Relaxed structures: CoIr2NiSi4

Hydrostatic pressure was applied to CoIr2NiSi4. The atoms and the lattice relaxed at each pressure.

CoIr2NiSi4 (Pm), at 4 GPa, relaxed in PBE (VASP):
{"group": "Pm", "cell": {"a": 5.282, "b": 3.29, "c": 6.053, "beta": 90.14}, "sites": [["Co", "1b", 0.494, 0.5, 0.704], ["Ir", "1a", 0.0025, 0, 0.2013], ["Ir", "1b", 0.9957, 0.5, 0.7985], ["Ni", "1a", 0.5054, 0, 0.3009], ["Si", "1a", 0.1943, 0, 0.5693], ["Si", "1a", 0.6728, 0, 0.9198], ["Si", "1b", 0.3265, 0.5, 0.0706], ["Si", "1b", 0.8089, 0.5, 0.4356]]}

CoIr2NiSi4 (Pm), at 8 GPa, relaxed in PBE (VASP):
{"group": "Pm", "cell": {"a": 5.263, "b": 3.255, "c": 6.027, "beta": 90.24}, "sites": [["Co", "1b", 0.4933, 0.5, 0.7026], ["Ir", "1a", 0.003, 0, 0.2009], ["Ir", "1b", 0.9953, 0.5, 0.799], ["Ni", "1a", 0.506, 0, 0.302], ["Si", "1a", 0.1949, 0, 0.5685], ["Si", "1a", 0.6715, 0, 0.9204], ["Si", "1b", 0.3278, 0.5, 0.0702], ["Si", "1b", 0.8083, 0.5, 0.4364]]}

CoIr2NiSi4 (Pm), at 12 GPa, relaxed in PBE (VASP):
{"group": "Pm", "cell": {"a": 5.428, "b": 2.983, "c": 6.167, "beta": 90.99}, "sites": [["Co", "1b", 0.4948, 0.5, 0.6943], ["Ir", "1a", 0.0017, 0, 0.2024], ["Ir", "1b", 0.9966, 0.5, 0.7997], ["Ni", "1a", 0.505, 0, 0.3061], ["Si", "1a", 0.2015, 0, 0.5568], ["Si", "1a", 0.6694, 0, 0.9333], ["Si", "1b", 0.3289, 0.5, 0.0596], ["Si", "1b", 0.8022, 0.5, 0.4478]]}
